Relaxed structures: ZnSe

In ZnSe, every Zn atom was replaced by Mg, Cd or Hg. Each began in the structure of ZnSe, and the atoms and the lattice relaxed within its symmetry.

ZnSe (P63mc), relaxed in PBE+D3 (CP2K):
{"group": "P6_3mc", "cell": {"a": 4.007, "c": 6.588}, "sites": [["Se", "2b", "1/3", "2/3", 0.3744], ["Zn", "2b", "1/3", "2/3", 0.0006]]}

CdSe (P63mc), relaxed in PBE+D3 (CP2K):
{"group": "P6_3mc", "cell": {"a": 4.336, "c": 7.094}, "sites": [["Cd", "2b", "1/3", "2/3", 0], ["Se", "2b", "1/3", "2/3", 0.375]]}

HgSe (P63mc), relaxed in PBE+D3 (CP2K):
{"group": "P6_3mc", "cell": {"a": 4.371, "c": 7.172}, "sites": [["Hg", "2b", "1/3", "2/3", 0.0003], ["Se", "2b", "1/3", "2/3", 0.3747]]}
